Relaxed structures: FePtNi2

Films of FePtNi2 with (100) faces were cut to different thicknesses. Each has the bulk's composition, and bare surfaces. The in-plane lattice was held at the bulk's, and all atoms relaxed.

FePtNi2 (I-4m2), spin-polarized, relaxed in r2SCAN+rVV10:
{"group": "I-4m2", "cell": {"a": 3.654, "c": 7.258}, "sites": [["Fe", "2a", 0, 0, 0], ["Ni", "2b", 0, 0, 0.5], ["Ni", "2d", 0, 0.5, 0.75], ["Pt", "2c", 0, 0.5, 0.25]]}

The (100) surface of FePtNi2 (I-4m2), 3.6 Å film, spin-polarized, relaxed in r2SCAN:
8
Lattice="3.6676 0 0 0 7.2815 0 0 0 14.8143" pbc="T T F"
Pt 0 5.492 6.415
Fe 1.834 3.586 6.536
Ni 1.834 0.061 6.644
Ni 0 1.783 6.691
Ni 1.834 5.424 8.123
Ni 0 3.702 8.17
Fe 0 7.226 8.278
Pt 1.834 1.852 8.399

The (100) surface of FePtNi2 (I-4m2), 3.6 Å film, spin-polarized, relaxed in PBEsol:
8
Lattice="3.6288 0 0 0 7.2395 0 0 0 14.8143" pbc="T T F"
Pt 0 5.458 6.424
Fe 1.814 3.581 6.589
Ni 1.814 0.042 6.651
Ni 0 1.778 6.663
Ni 0 3.662 8.164
Ni 1.814 5.398 8.152
Fe 0 7.201 8.225
Pt 1.814 1.838 8.391

The (100) surface of FePtNi2 (I-4m2), 3.6 Å film, spin-polarized, relaxed in r2SCAN+rVV10:
8
Lattice="3.6536 0 0 0 7.2577 0 0 0 14.8143" pbc="T T F"
Pt 0 5.477 6.41
Fe 1.827 3.566 6.527
Ni 1.827 0.066 6.645
Ni 0 1.778 6.693
Ni 1.827 5.406 8.121
Ni 0 3.695 8.169
Fe 0 7.195 8.287
Pt 1.827 1.848 8.405

The (100) surface of FePtNi2 (I-4m2), 5.4 Å film, spin-polarized, relaxed in r2SCAN:
12
Lattice="3.6676 0 0 0 7.2815 0 0 0 16.6287" pbc="T T F"
Fe 1.834 3.635 6.511
Pt 0 5.461 6.501
Ni 1.834 0.003 6.56
Ni 0 1.817 6.571
Pt 1.834 1.834 8.314
Ni 0 3.657 8.314
Ni 1.834 5.453 8.314
Fe 0 7.274 8.314
Ni 1.834 0.003 10.068
Ni 0 1.817 10.058
Fe 1.834 3.635 10.118
Pt 0 5.461 10.127

The (100) surface of FePtNi2 (I-4m2), 5.4 Å film, spin-polarized, relaxed in PBEsol:
12
Lattice="3.6288 0 0 0 7.2395 0 0 0 16.6287" pbc="T T F"
Fe 1.814 3.624 6.541
Pt 0 5.436 6.506
Ni 0 1.805 6.588
Ni 1.814 7.235 6.59
Pt 1.814 1.834 8.314
Ni 0 3.637 8.314
Ni 1.814 5.388 8.314
Fe 0 7.239 8.314
Ni 0 1.805 10.041
Ni 1.814 7.235 10.039
Fe 1.814 3.624 10.088
Pt 0 5.436 10.122

The (100) surface of FePtNi2 (I-4m2), 5.4 Å film, spin-polarized, relaxed in r2SCAN+rVV10:
12
Lattice="3.6536 0 0 0 7.2577 0 0 0 16.6287" pbc="T T F"
Fe 1.827 3.618 6.504
Pt 0 5.444 6.504
Ni 1.827 0.006 6.561
Ni 0 1.811 6.57
Pt 1.827 1.831 8.314
Ni 0 3.646 8.314
Ni 1.827 5.434 8.314
Fe 0 7.25 8.314
Ni 1.827 0.006 10.068
Ni 0 1.811 10.058
Fe 1.827 3.618 10.125
Pt 0 5.444 10.125

The (100) surface of FePtNi2 (I-4m2), 7.3 Å film, spin-polarized, relaxed in r2SCAN:
16
Lattice="3.6676 0 0 0 7.2815 0 0 0 18.443" pbc="T T F"
Ni 1.834 0.015 6.53
Fe 1.834 3.649 6.543
Pt 0 5.48 6.466
Ni 0 1.779 6.581
Ni 0 3.648 8.227
Pt 1.834 1.812 8.324
Ni 1.834 5.47 8.265
Fe 0 7.274 8.294
Fe 1.834 3.633 10.149
Pt 0 5.453 10.119
Ni 1.834 0.007 10.216
Ni 0 1.829 10.178
Fe 0 0.008 11.9
Ni 0 3.655 11.913
Ni 1.834 5.42 11.862
Pt 1.834 1.839 11.977

The (100) surface of FePtNi2 (I-4m2), 7.3 Å film, spin-polarized, relaxed in PBEsol:
16
Lattice="3.6288 0 0 0 7.2395 0 0 0 18.443" pbc="T T F"
Pt 0 5.436 6.484
Ni 1.814 0.011 6.593
Ni 0 1.809 6.601
Fe 1.814 3.614 6.579
Pt 1.814 1.819 8.341
Ni 0 3.63 8.263
Ni 1.814 5.408 8.284
Fe 0 7.234 8.271
Pt 0 5.438 10.102
Ni 1.814 0.01 10.18
Ni 0 1.788 10.159
Fe 1.814 3.614 10.172
Ni 0 3.63 11.85
Ni 1.814 5.428 11.842
Fe 0 7.233 11.864
Pt 1.814 1.816 11.959

The (100) surface of FePtNi2 (I-4m2), 7.3 Å film, spin-polarized, relaxed in r2SCAN+rVV10:
16
Lattice="3.6536 0 0 0 7.2577 0 0 0 18.443" pbc="T T F"
Ni 1.827 0.017 6.537
Fe 1.827 3.629 6.538
Pt 0 5.46 6.472
Ni 0 1.778 6.583
Ni 0 3.637 8.236
Pt 1.827 1.81 8.329
Ni 1.827 5.448 8.267
Fe 0 7.251 8.294
Fe 1.827 3.623 10.149
Pt 0 5.439 10.114
Ni 1.827 0.008 10.207
Ni 0 1.819 10.176
Fe 0 0 11.905
Ni 0 3.645 11.906
Ni 1.827 5.407 11.86
Pt 1.827 1.831 11.971
